Relaxed structures: MoSeTe

Sheets with different numbers of (0001) layers were taken from layered MoSeTe, stacked as in the bulk. Indices refer to the conventional cell of the ordered crystal (R3m). Each sheet stands free in vacuum, and its atoms and in-plane lattice relaxed.

A sheet of MoSeTe (R3m), 1 layer, relaxed in r2SCAN+D3(BJ):
3
Lattice="3.4203 0 0 -1.7102 2.9621 0 0 0 16.4876" pbc="T T F"
Te 1.71 0.987 6.519
Mo 0 1.975 8.37
Se 1.71 0.987 9.974

A sheet of MoSeTe (R3m), 2 layers, relaxed in r2SCAN+D3(BJ):
6
Lattice="3.4207 0 0 -1.7103 2.9624 0 0 0 23.0375" pbc="T T F"
Te 1.71 0.987 6.411
Mo 0 1.975 8.261
Se 1.71 0.987 9.864
Te 0 0 13.179
Mo 1.71 0.987 15.029
Se 0 0 16.632

A sheet of MoSeTe (R3m), 3 layers, relaxed in r2SCAN+D3(BJ):
9
Lattice="3.4207 0 0 -1.7103 2.9624 0 0 0 29.5874" pbc="T T F"
Te 1.71 0.987 6.307
Mo 0 1.975 8.157
Se 1.71 0.987 9.759
Te 0 0 13.071
Mo 1.71 0.987 14.92
Se 0 0 16.521
Te 0 1.975 19.833
Mo 0 0 21.683
Se 0 1.975 23.286

A sheet of MoSeTe (R3m), 4 layers, relaxed in r2SCAN+D3(BJ):
12
Lattice="3.422 0 0 -1.711 2.9635 0 0 0 36.1372" pbc="T T F"
Te 1.711 0.988 6.207
Mo 0 1.976 8.056
Se 1.711 0.988 9.656
Te 0 0 12.971
Mo 1.711 0.988 14.821
Se 0 0 16.42
Te 0 1.976 19.728
Mo 0 0 21.578
Se 0 1.976 23.177
Te 1.711 0.988 26.478
Mo 0 1.976 28.328
Se 1.711 0.988 29.93

A sheet of MoSeTe (R3m), 4 layers, relaxed in PBE+D3(BJ):
12
Lattice="3.3937 0 0 -1.6969 2.939 0 0 0 36.1372" pbc="T T F"
Te 1.697 0.98 6.483
Mo 0 1.959 8.356
Se 1.697 0.98 9.973
Te 0 0 13.05
Mo 1.697 0.98 14.921
Se 0 0 16.537
Te 0 1.959 19.609
Mo 0 0 21.48
Se 0 1.959 23.095
Te 1.697 0.98 26.161
Mo 0 1.959 28.032
Se 1.697 0.98 29.652
